Relaxed structures: CdHg4S2Se3

Films of CdHg4S2Se3 were cut with (010) or (100) faces. Each has the bulk's composition, and bare surfaces. Indices refer to the conventional cell of the ordered crystal (Imm2). On the tetragonal axes of the simpler crystal in which S and Se aren't told apart, (010) is of the type {100} and (100) is of the type {100}. The in-plane lattice was held at the bulk's, and all atoms relaxed.

The (010) surface of CdHg4S2Se3 (Imm2), 8.5 Å film, relaxed in r2SCAN:
40
Lattice="4.3028 0 0 0 30.2067 0 0 0 19.3999" pbc="T T F"
Se 0 13.538 6.136
Se 0 1.475 6.211
S 0 7.266 6.3
Se 0 25.434 6.31
S 0 19.627 6.391
Hg 2.151 12.355 7.014
Cd 2.151 0.354 7.129
Hg 2.151 6.243 7.105
Hg 2.151 18.539 7.096
Hg 2.151 24.28 7.279
Hg 0 8.998 8.08
Cd 0 15.079 8.244
Hg 0 27.161 8.232
Hg 0 3.084 8.268
Hg 0 21.167 8.363
Se 2.151 10.397 8.731
S 2.151 4.391 8.781
Se 2.151 16.529 8.757
Se 2.151 28.608 8.845
S 2.151 22.443 8.938
S 0 7.34 10.462
Se 0 1.425 10.643
Se 0 13.504 10.555
S 0 19.495 10.619
Se 0 25.5 10.669
Hg 2.151 6.063 11.037
Hg 2.151 18.188 11.132
Hg 2.151 12.057 11.168
Cd 2.151 30.182 11.156
Hg 2.151 24.101 11.32
Hg 0 9.176 12.12
Hg 0 3.435 12.304
Cd 0 15.457 12.271
Hg 0 21.346 12.295
Hg 0 27.458 12.385
S 2.151 4.523 13.009
Se 2.151 10.33 13.09
S 2.151 22.369 13.1
Se 2.151 16.579 13.189
Se 2.151 28.641 13.263

The (010) surface of CdHg4S2Se3 (Imm2), 8.5 Å film, relaxed in PBEsol:
40
Lattice="4.2656 0 0 0 29.9621 0 0 0 19.3999" pbc="T T F"
Se 0 1.484 6.238
Se 0 13.446 6.16
S 0 7.231 6.335
Se 0 25.246 6.328
S 0 19.498 6.422
Hg 2.133 12.261 7.025
Cd 2.133 0.349 7.136
Hg 2.133 6.203 7.105
Hg 2.133 18.411 7.094
Hg 2.133 24.089 7.268
Hg 0 8.875 8.192
Hg 0 3.015 8.342
Cd 0 14.937 8.285
Hg 0 26.901 8.308
Hg 0 20.951 8.454
Se 2.133 10.325 8.739
Se 2.133 16.407 8.745
S 2.133 4.36 8.771
Se 2.133 28.377 8.846
S 2.133 22.273 8.931
S 0 7.291 10.469
Se 0 13.396 10.554
S 0 19.341 10.628
Se 0 1.426 10.655
Se 0 25.306 10.661
Hg 2.133 5.97 10.946
Hg 2.133 11.92 11.091
Hg 2.133 17.996 11.058
Cd 2.133 29.918 11.115
Hg 2.133 23.856 11.208
Hg 0 9.108 12.132
Hg 0 3.43 12.306
Cd 0 15.33 12.264
Hg 0 21.184 12.295
Hg 0 27.242 12.375
S 2.133 4.517 12.977
Se 2.133 10.265 13.072
S 2.133 22.212 13.065
Se 2.133 16.465 13.161
Se 2.133 28.427 13.24

The (100) surface of CdHg4S2Se3 (Imm2), 8.5 Å film, relaxed in r2SCAN:
40
Lattice="30.2067 0 0 0 4.3039 0 0 0 19.3984" pbc="T T F"
Se 28.826 0 6.1
Se 10.637 0 6.234
Se 16.806 0 6.274
S 4.785 0 6.358
S 22.653 0 6.377
Cd 29.935 2.152 7.036
Hg 5.825 2.152 7.146
Hg 23.735 2.152 7.098
Hg 11.82 2.152 7.161
Hg 17.953 2.152 7.19
Hg 27.136 0 8.07
Hg 3.129 0 8.216
Hg 8.975 0 8.227
Cd 15.19 0 8.327
Hg 21.098 0 8.331
Se 1.668 2.152 8.76
S 7.689 2.152 8.805
Se 25.747 2.152 8.754
Se 13.751 2.152 8.879
S 19.812 2.152 8.867
S 4.709 0 10.532
Se 28.855 0 10.519
Se 10.643 0 10.644
Se 16.771 0 10.638
S 22.793 0 10.593
Cd 0.086 2.152 11.071
Hg 5.994 2.152 11.067
Hg 18.232 2.152 11.182
Hg 24.078 2.152 11.172
Hg 12.032 2.152 11.329
Hg 2.85 0 12.209
Hg 26.924 0 12.237
Hg 8.632 0 12.3
Hg 20.929 0 12.253
Cd 14.832 0 12.362
S 7.549 2.152 13.022
S 19.889 2.152 13.04
Se 1.702 2.152 13.124
Se 25.74 2.152 13.165
Se 13.723 2.152 13.299

The (100) surface of CdHg4S2Se3 (Imm2), 8.5 Å film, relaxed in PBEsol:
40
Lattice="29.9621 0 0 0 4.2666 0 0 0 19.3984" pbc="T T F"
Se 28.566 0 6.122
Se 10.524 0 6.268
Se 16.647 0 6.313
S 4.734 0 6.377
S 22.433 0 6.401
Cd 29.696 2.133 7.028
Hg 5.771 2.133 7.136
Hg 23.519 2.133 7.082
Hg 11.71 2.133 7.162
Hg 17.802 2.133 7.214
Hg 26.97 0 8.161
Hg 3.144 0 8.286
Hg 8.955 0 8.333
Cd 15.084 0 8.386
Hg 20.979 0 8.427
Se 1.654 2.133 8.746
Se 25.521 2.133 8.733
S 7.619 2.133 8.796
Se 13.624 2.133 8.884
S 19.65 2.133 8.87
S 4.669 0 10.529
Se 28.605 0 10.514
S 22.6 0 10.602
Se 10.54 0 10.666
Se 16.635 0 10.653
Cd 0.103 2.133 11.012
Hg 5.998 2.133 10.971
Hg 18.125 2.133 11.113
Hg 23.936 2.133 11.065
Hg 11.989 2.133 11.237
Hg 2.821 0 12.185
Hg 26.691 0 12.236
Hg 8.538 0 12.316
Hg 20.752 0 12.263
Cd 14.715 0 12.371
S 7.452 2.133 12.998
S 19.715 2.133 13.022
Se 1.666 2.133 13.085
Se 25.505 2.133 13.13
Se 13.585 2.133 13.276
